Relaxed structures: Ga2SeS

One point defect at a time was put into a sheet of Ga2SeS: S vacancy; Se vacancy. The perfect cell has 36 atoms. Its lattice was held, and the atoms relaxed.

A neutral S vacancy in a sheet of Ga2SeS, 36-atom cell, relaxed in PBE (GPAW):
35
Lattice="11.1931 0 0 -5.5965 9.6935 0 0 0 17.7335" pbc="T T F"
Se 0 0 6.33
Se -1.861 3.239 6.514
Se 1.861 3.239 6.514
Se 5.597 3.231 6.514
Se -3.722 6.462 6.514
Se 0 6.462 6.481
Se 3.722 6.462 6.514
Se -1.861 9.686 6.514
Se 1.861 9.686 6.514
Ga 1.811 1.045 7.66
Ga 9.382 1.045 7.66
Ga 5.597 1.078 7.736
Ga 0 4.329 7.737
Ga 3.732 4.308 7.736
Ga 7.461 4.308 7.736
Ga -1.847 7.529 7.737
Ga 1.847 7.529 7.737
Ga 5.597 7.603 7.66
Ga 1.674 0.966 10.168
Ga 9.519 0.966 10.168
Ga 5.597 1.078 10.212
Ga 0 4.307 10.212
Ga 3.732 4.308 10.212
Ga 7.461 4.308 10.212
Ga -1.866 7.54 10.212
Ga 1.866 7.54 10.212
Ga 5.597 7.761 10.168
S 3.661 0.011 11.211
S 7.532 0.011 11.211
S 1.84 3.165 11.211
S 9.353 3.165 11.211
S 3.776 6.517 11.211
S 7.417 6.517 11.211
S 5.597 3.231 11.264
S 0 6.462 11.273

A neutral Se vacancy in a sheet of Ga2SeS, 36-atom cell, relaxed in PBE (GPAW):
35
Lattice="11.1931 0 0 -5.5965 9.6935 0 0 0 17.7335" pbc="T T F"
Se 5.597 3.231 6.438
Se 0 6.462 6.435
Se 3.62 0.015 6.53
Se 7.574 0.015 6.53
Se 1.822 3.127 6.53
Se 9.371 3.127 6.53
Se 3.799 6.552 6.53
Se 7.394 6.552 6.53
Ga 1.576 0.91 7.741
Ga 9.617 0.91 7.741
Ga 5.597 1.085 7.674
Ga 0 4.321 7.686
Ga 3.738 4.304 7.674
Ga 7.455 4.304 7.674
Ga -1.854 7.533 7.686
Ga 1.854 7.533 7.686
Ga 5.597 7.874 7.741
Ga 1.803 1.041 10.24
Ga 9.39 1.041 10.24
Ga 5.597 1.081 10.152
Ga 0 4.331 10.162
Ga 3.734 4.306 10.152
Ga 7.459 4.306 10.152
Ga -1.846 7.528 10.162
Ga 1.846 7.528 10.162
Ga 5.597 7.611 10.24
S -1.864 3.237 11.205
S 1.864 3.237 11.205
S 5.597 3.231 11.209
S -3.725 6.461 11.205
S 3.725 6.461 11.205
S -1.861 9.689 11.205
S 1.861 9.689 11.205
S 0 6.462 11.254
S 0 0 11.425
